Relaxed structures: YScAlN3

One point defect at a time was put into YScAlN3: Y vacancy; Al-on-Y antisite. The perfect cell has 24 atoms. Its lattice was held, and the atoms relaxed.

A neutral Y vacancy in YScAlN3 (P3m1), 24-atom cell, spin-polarized, relaxed in PBEsol (VASP):
{"group": "P3m1", "cell": {"a": 6.36, "c": 7.705}, "sites": [["Al", "1c", "2/3", "1/3", 0.6759], ["Al", "3d", 0.158, 0.3159, 0.6639], ["N", "1a", 0, 0, 0.8205], ["N", "1b", "1/3", "2/3", 0.5285], ["N", "1c", "2/3", "1/3", 0.1558], ["N", "3d", 0.1741, 0.3481, 0.1403], ["N", "3d", 0.3409, 0.1704, 0.542], ["N", "3d", 0.502, 0.0039, 0.8192], ["Sc", "1b", "1/3", "2/3", 0.9768], ["Sc", "3d", 0.3283, 0.1641, 0.992], ["Y", "3d", 0.0006, 0.5003, 0.3431]]}

A neutral Al-on-Y antisite in YScAlN3 (P3m1), 24-atom cell, relaxed in PBEsol (VASP):
24
Lattice="3.1799 -5.5078 0 -6.3598 0 0 0 0 -7.7051" pbc="T T T"
Sc -3.169 -5.489 -7.568
Sc -1.598 -2.729 -7.626
Sc -3.173 0 -7.626
Sc 1.56 -2.758 -7.531
N -0.002 -3.66 -6.354
N -3.174 -3.68 -6.304
N -4.785 -0.889 -6.304
N -1.603 -0.912 -6.298
Al -1.469 -4.507 -5.27
Al 1.554 -4.701 -5.096
Al -3.167 -1.815 -5.142
Al -0.126 -1.792 -5.096
N -0.038 -5.504 -4.101
N -1.617 -2.769 -4.101
N 1.568 -2.754 -4.067
N -0.302 -0.161 -3.853
Y -3.176 -3.658 -2.667
Y -4.767 -0.902 -2.667
Y -0.009 -3.664 -2.647
Al -1.499 -0.852 -2.321
N -3.067 -1.758 -1.27
N 1.584 -4.652 -1.214
N -1.598 -4.581 -1.179
N -0.068 -1.79 -1.214
